Crystal record: NbTi5C3N3 (P4mm)

This crystal was modelled from HfTi5C3N3 (P4mm; itself made from TiN by substitution) by replacing Hf by Nb.

We optimised the atoms and lattice with plane-wave r2SCAN, keeping the symmetry. For comparison we relaxed it with the hybrid HSE06.

Computing times, on virtual CPUs of a shared AMD EPYC server
Method | k-points | One run
r2SCAN | 11×11×3 | 54 s on 1 CPU
r2SCAN+SOC | 11×11×3 | 1.9 min on 1 CPU
HSE06 | 10×10×3 | 54 s on 6 CPUs
One run is the wall time to compute the 12-atom cell from scratch, at fixed geometry with those k-points, plus any analysis of its bands, orbitals and charges, which differs between methods.

The formation energy's elemental references include diamond-cubic C. The resistivity is only the part that phonons cause in a perfect, ordered crystal, by the Boltzmann equation with harmonic phonons and no thermal expansion. In tests, half of 74 compounds measured 1.1 to 2 times r2SCAN's value, or 1.2 to 2.1 times PBEsol's, in part from their defects. A quarter measured more, carbides often several times as much, and a few about a third less than was computed. The mean over directions is the inverse of the mean conductivity, and is near a polycrystal's value. HSE06 tends to make a metal's bands too wide and its moments too large, so a GGA is often nearer to measurement.

Formation energy (eV/atom): r2SCAN gives −1.432, HSE06 gives −1.375
Volume per atom (Å³): r2SCAN gives 10.03, HSE06 gives 9.85
Resistivity from phonons at 300 K (mean over directions), in μΩ cm: r2SCAN gives 25.4

It has no band gap in r2SCAN, and the states at the Fermi level are mainly Ti d. It has none in HSE06 either. The tight-binding model GFN1-xTB disagrees on the volume per atom, giving 9.01 Å³.

At 0 K, r2SCAN finds no imaginary vibration in a supercell of 384 atoms.

data_NbTi5C3N3
_symmetry_space_group_name_H-M 'P4mm'
_symmetry_Int_Tables_number 99
_cell_length_a 3.049
_cell_length_b 3.049
_cell_length_c 12.944
_cell_angle_alpha 90
_cell_angle_beta 90
_cell_angle_gamma 90
loop_
_atom_site_label
_atom_site_fract_x
_atom_site_fract_y
_atom_site_fract_z
C1 0.5 0.5 0.3333
C2 0 0 0.502
C3 0.5 0.5 0.0001
N1 0 0 0.1696
N2 0.5 0.5 0.6669
N3 0 0 0.8281
Ti1 0.5 0.5 0.1712
Ti2 0 0 0.3354
Ti3 0.5 0.5 0.5001
Ti4 0 0 0.6632
Ti5 0.5 0.5 0.8315
Nb1 0 0 0.9984